Relaxed structures: SiGe

One point defect at a time was put into SiGe: Si vacancy (site 1 of 6); Ge-on-Si antisite (site 1 of 6); Si vacancy (site 2 of 6). The perfect cell has 48 atoms. Its lattice was held, and the atoms relaxed.

SiGe (P3m1), relaxed in LDA (GPAW):
{"group": "P3m1", "cell": {"a": 3.882, "c": 19.233}, "sites": [["Ge", "1b", "1/3", "2/3", 0.1872], ["Ge", "1b", "1/3", "2/3", 0.5204], ["Ge", "1b", "1/3", "2/3", 0.6477], ["Ge", "1b", "1/3", "2/3", 0.854], ["Ge", "1c", "2/3", "1/3", 0.0206], ["Ge", "1c", "2/3", "1/3", 0.354], ["Si", "1b", "1/3", "2/3", 0.312], ["Si", "1b", "1/3", "2/3", 0.9786], ["Si", "1c", "2/3", "1/3", 0.1452], ["Si", "1c", "2/3", "1/3", 0.4788], ["Si", "1c", "2/3", "1/3", 0.6896], ["Si", "1c", "2/3", "1/3", 0.8117]]}

A neutral Si vacancy (site 1 of 6) in SiGe (P3m1), 48-atom cell, spin-polarized, relaxed in LDA (GPAW):
{"group": "P3m1", "cell": {"a": 7.764, "c": 19.233}, "sites": [["Ge", "1a", 0, 0, 0.6476], ["Ge", "1a", 0, 0, 0.9596], ["Ge", "1b", "1/3", "2/3", 0.1458], ["Ge", "1b", "1/3", "2/3", 0.351], ["Ge", "1b", "1/3", "2/3", 0.4796], ["Ge", "1b", "1/3", "2/3", 0.8138], ["Ge", "3d", 0.3239, 0.1619, 0.8182], ["Ge", "3d", 0.3299, 0.165, 0.1428], ["Ge", "3d", 0.3339, 0.167, 0.4802], ["Ge", "3d", 0.3339, 0.167, 0.3523], ["Ge", "3d", 0.5002, 0.0005, 0.9804], ["Ge", "3d", 0.5004, 0.0008, 0.6484], ["Si", "1a", 0, 0, 0.1882], ["Si", "1a", 0, 0, 0.3103], ["Si", "1a", 0, 0, 0.5222], ["Si", "1b", "1/3", "2/3", 0.0215], ["Si", "1b", "1/3", "2/3", 0.6891], ["Si", "3d", 0.0006, 0.5003, 0.5226], ["Si", "3d", 0.0013, 0.5006, 0.8565], ["Si", "3d", 0.3229, 0.1614, 0.0168], ["Si", "3d", 0.3327, 0.1663, 0.6923], ["Si", "3d", 0.5005, 0.001, 0.3089], ["Si", "3d", 0.5008, 0.0016, 0.186]]}

A neutral Ge-on-Si antisite (site 1 of 6) in SiGe (P3m1), 48-atom cell, relaxed in LDA (GPAW):
{"group": "P3m1", "cell": {"a": 7.764, "c": 19.233}, "sites": [["Ge", "1b", "1/3", "2/3", 0.6461], ["Ge", "1b", "1/3", "2/3", 0.8551], ["Ge", "1b", "1/3", "2/3", 0.9815], ["Ge", "1c", "2/3", "1/3", 0.1462], ["Ge", "1c", "2/3", "1/3", 0.3522], ["Ge", "1c", "2/3", "1/3", 0.4793], ["Ge", "1c", "2/3", "1/3", 0.8126], ["Ge", "3d", 0.1646, 0.3293, 0.8121], ["Ge", "3d", 0.1664, 0.3328, 0.1464], ["Ge", "3d", 0.1668, 0.3335, 0.4795], ["Ge", "3d", 0.1668, 0.3336, 0.3523], ["Ge", "3d", 0.3334, 0.1667, 0.9794], ["Ge", "3d", 0.3336, 0.1668, 0.6456], ["Si", "1b", "1/3", "2/3", 0.1882], ["Si", "1b", "1/3", "2/3", 0.3103], ["Si", "1b", "1/3", "2/3", 0.5213], ["Si", "1c", "2/3", "1/3", 0.0215], ["Si", "1c", "2/3", "1/3", 0.6878], ["Si", "3d", 0.1662, 0.3325, 0.0218], ["Si", "3d", 0.1664, 0.3327, 0.6875], ["Si", "3d", 0.3333, 0.1666, 0.3106], ["Si", "3d", 0.3333, 0.1667, 0.8547], ["Si", "3d", 0.3334, 0.1667, 0.1886], ["Si", "3d", 0.3334, 0.1667, 0.5209]]}

A neutral Si vacancy (site 2 of 6) in SiGe (P3m1), 48-atom cell, spin-polarized, relaxed in LDA (GPAW):
{"group": "P3m1", "cell": {"a": 7.764, "c": 19.233}, "sites": [["Ge", "1a", 0, 0, 0.1459], ["Ge", "1a", 0, 0, 0.3533], ["Ge", "1a", 0, 0, 0.481], ["Ge", "1a", 0, 0, 0.7937], ["Ge", "1c", "2/3", "1/3", 0.6475], ["Ge", "1c", "2/3", "1/3", 0.9786], ["Ge", "3d", 0.0007, 0.5004, 0.1446], ["Ge", "3d", 0.0008, 0.5004, 0.4821], ["Ge", "3d", 0.001, 0.5005, 0.8133], ["Ge", "3d", 0.1596, 0.3193, 0.6513], ["Ge", "3d", 0.1651, 0.3302, 0.9763], ["Ge", "3d", 0.5002, 0.0005, 0.3539], ["Si", "1a", 0, 0, 0.0213], ["Si", "1c", "2/3", "1/3", 0.1875], ["Si", "1c", "2/3", "1/3", 0.3106], ["Si", "1c", "2/3", "1/3", 0.5228], ["Si", "1c", "2/3", "1/3", 0.8543], ["Si", "3d", 0.0002, 0.5001, 0.689], ["Si", "3d", 0.0014, 0.5007, 0.0193], ["Si", "3d", 0.1615, 0.3229, 0.8505], ["Si", "3d", 0.1662, 0.3325, 0.5255], ["Si", "3d", 0.167, 0.334, 0.311], ["Si", "3d", 0.167, 0.334, 0.1884]]}
